Relaxed structures: Ga3AlAs4

One point defect at a time was put into strained Ga3AlAs4: Al vacancy; Al-on-As antisite. The perfect cell has 32 atoms. Its lattice was held, and the atoms relaxed.

A neutral Al vacancy in Ga3AlAs4 (I222), under +0.5% of biaxial strain in the (100) plane, 32-atom cell, relaxed in PBEsol (GPAW) (doubtful):
{"group": "F222", "cell": {"a": 11.323, "b": 11.435, "c": 22.87}, "sites": [["Al", "4b", 0, 0, 0.5], ["Al", "4c", 0.25, 0.25, 0.25], ["Al", "4d", 0.25, 0.25, 0.75], ["As", "16k", 0.1139, 0.1152, 0.0542], ["As", "16k", 0.124, 0.1244, 0.8125], ["As", "16k", 0.1257, 0.1253, 0.5625], ["As", "16k", 0.1273, 0.1265, 0.3149], ["Ga", "8g", 0, 0, 0.2522], ["Ga", "8h", 0.25, 0.25, 0.0013], ["Ga", "16k", 0.0026, 0.2448, 0.1219], ["Ga", "16k", 0.2435, 0.0023, 0.1217]]}

A neutral Al-on-As antisite in Ga3AlAs4 (I222), under +0.5% of biaxial strain in the (100) plane, 32-atom cell, relaxed in PBEsol (GPAW) (doubtful):
32
Lattice="-5.7175 0 5.6617 5.7175 0 5.6617 0 11.4349 5.6617" pbc="T T T"
Ga 0.01 2.857 2.842
As 1.427 4.29 4.25
As -1.401 1.416 4.256
Ga 5.7 0.02 5.678
Ga -2.851 2.807 5.688
Ga 2.845 2.856 5.656
Al 0.01 5.719 5.655
As 1.449 7.159 7.035
As -4.284 1.402 7.116
As 1.418 1.421 7.058
As -1.427 4.293 7.072
As 4.286 4.272 7.079
As -1.432 10.004 7.081
Al 2.877 0.034 8.476
Ga -0.036 2.812 8.494
Ga -2.866 5.703 8.495
Ga 2.87 5.763 8.489
Ga -0.002 8.549 8.468
Al 2.841 11.378 8.509
As -1.474 1.4 9.906
Al 1.437 4.289 9.904
As -1.462 7.163 9.899
As 4.336 7.161 9.89
As 1.435 9.935 9.903
As -4.282 10.091 9.9
Ga 2.885 8.549 11.324
Ga -2.88 8.631 11.292
Ga 0.028 11.391 11.3
Al -0.068 5.799 11.38
As -1.423 10.007 12.733
As 1.436 7.159 12.762
Ga 0.033 8.628 14.172
